Relaxed structures: Zn

Films of Zn were cut with (0001), (10-10), (11-20) or (10-11) faces. Each has the bulk's composition, and bare surfaces. The in-plane lattice was held at the bulk's, and all atoms relaxed.

The (0001) surface of Zn (P63/mmc), 10.2 Å film, relaxed in PBE (GPAW):
4
Lattice="2.6259 0 0 -1.313 2.2741 0 0 0 20.672" pbc="T T F"
Zn 1.313 0.758 6.603
Zn 0 1.516 9.108
Zn 1.313 0.758 11.564
Zn 0 1.516 14.069

The (11-20) surface of Zn (P63/mmc), 9.2 Å film, relaxed in PBE (GPAW):
14
Lattice="5.0924 0 0 0 4.5482 0 0 0 20.8984" pbc="T T F"
Zn 3.819 0.55 6.47
Zn 1.273 3.998 6.47
Zn 1.273 1.678 7.664
Zn 3.819 2.87 7.664
Zn 3.819 0.645 9.132
Zn 1.273 3.903 9.132
Zn 1.273 1.625 10.449
Zn 3.819 2.923 10.449
Zn 3.819 0.645 11.767
Zn 1.273 3.903 11.767
Zn 1.273 1.678 13.234
Zn 3.819 2.87 13.234
Zn 3.819 0.55 14.428
Zn 1.273 3.998 14.428

The (10-11) surface of Zn (P63/mmc), 8.3 Å film, relaxed in PBE (GPAW):
8
Lattice="2.6259 0 0 -1.313 5.5771 0 0 0 19.5946" pbc="T T F"
Zn 0 0.734 6.284
Zn 0 4.281 7.292
Zn 1.313 2.173 8.138
Zn 0 0.176 9.379
Zn 0 3.523 10.215
Zn 1.313 1.525 11.457
Zn 1.313 4.995 12.303
Zn 0 2.964 13.311
